Orthorhombic V2WMoS8 from first principles

The starting structure is that of WS2 (P6_3/mmc), with 1/2 of the W replaced by V and 1/4 of the W replaced by Mo in one ordered arrangement.

How was it computed?
We optimised the atoms and lattice with plane-wave PBE+D3(BJ) in GPAW, keeping the symmetry.

Computing times, on virtual CPUs of a shared server
Method | k-points | One run
PBE+D3(BJ) (GPAW) | 10×3×6 | 2.6 min on 6 CPUs
r2SCAN+rVV10 (VASP) | 10×3×6 | not given
One run is the wall time to compute the 12-atom cell from scratch, at fixed geometry with those k-points, plus any analysis of its bands, orbitals and charges, which differs between methods.

The density of states is a broadened average over interpolated bands, and can be 20% or more from the value at the Fermi level itself. The orbitals' densities at the program's own Fermi level add up to more than the PBE+D3(BJ) density of states. Two such values in three are over 10% too low, and some by half. The formation energy's elemental references include the S8 molecule. The k-mesh alone can make changes of about 3% in the density of states, so its trend here is hardly resolved.

What does the calculation predict?
Property | PBE+D3(BJ)
Formation energy (eV/atom) | −0.979
Volume per atom (Å³) | 16.85
Density of states within 0.4 eV of E_F (states/eV per atom) | 0.46

It has no band gap in PBE+D3(BJ).

Where are the atoms?
Orthorhombic, Pmm2 (No. 25), with a = 3.146 Å, b = 11.772 Å, c = 5.460 Å
S 2h (1/2, 0.3701, 0.661), 2g (0, 0.1300, 0.839), 2g (0, 0.3723, 0.174), 2h (1/2, 0.1288, 0.326)
V 1a (0, 0, 0.170), 1d (1/2, 1/2, 0.333)
Mo 1b (0, 1/2, 0.835)
W 1c (1/2, 0, 0.662)